Co3Pd (C2/m)

Co3Pd was built from Co3Cu (C2/m; itself made from Co by substitution) by replacing Cu by Pd.

How was it computed?
GPAW relaxed the cell in PBE, with GPAW's PBE PAW data sets, plane waves to 650 eV, Gaussian smearing of 0.1 eV. A copy was also relaxed with the machine-learned potential MACE-MPA-0.

Computing times, on virtual CPUs of a shared server
Method | k-points | One run
PBE (GPAW) | 15×15×9 | 16 min on 8 CPUs
MACE-MPA-0 | n/a | under 1 s on 1 CPU
One run is the wall time to compute the 4-atom cell from scratch, at fixed geometry with those k-points, plus any analysis of its bands, orbitals and charges, which differs between methods.

The density of states is a broadened average over interpolated bands, and can be 20% or more from the value at the Fermi level itself. The Fermi velocity is from interpolated bands, which at times puts it 10 to 20% too low. The spins were started parallel, and another order may lie lower. The k-mesh alone can make changes of about 3% in the density of states, so its trend here is hardly resolved.

Where are the atoms?
{"space_group": "C2/m (No. 12)", "abc_angstrom": [8.528, 2.61, 4.477], "angles": [90, 101.27, 90], "sites": [["Co", "2a", 0, 0, 0], ["Co", "4i", 0.7438, 0, 0.2287], ["Pd", "2d", 0, 0.5, 0.5]]}

What is known of its stability?
At 0 K, MACE-MPA-0 finds no imaginary vibration in a supercell of 32 atoms. In PBE it is unstable against its elements.

What does the calculation predict?
Property | PBE | MACE-MPA-0
Formation energy (eV/atom) | 0.074 | 0.077
Spin moment per atom (μB) | 1.39 | n/a
Volume per atom (Å³) | 12.22 | 12.25
Bulk modulus (GPa) | n/a | 180
Density of states at E_F (states/eV per atom) | 1.03 | n/a
Mean Fermi velocity (10⁵ m/s) | 3.0 | n/a

It has no band gap in PBE, and the states at the Fermi level are mainly Co d.